Relaxed structures: Ba2CaWO6

In Ba2CaWO6, every Ca atom was replaced by Cu or Pb. Each began in the structure of Ba2CaWO6, and the atoms and the lattice relaxed within its symmetry.

Ba2CuWO6 (I4/mmm), spin-polarized, relaxed in PBEsol (VASP):
{"group": "I4/mmm", "cell": {"a": 5.524, "c": 8.678}, "sites": [["Ba", "4d", 0, 0.5, 0.25], ["Cu", "2a", 0, 0, 0], ["O", "4e", 0, 0, 0.2787], ["O", "8h", 0.2473, 0.2473, 0.5], ["W", "2b", 0, 0, 0.5]]}
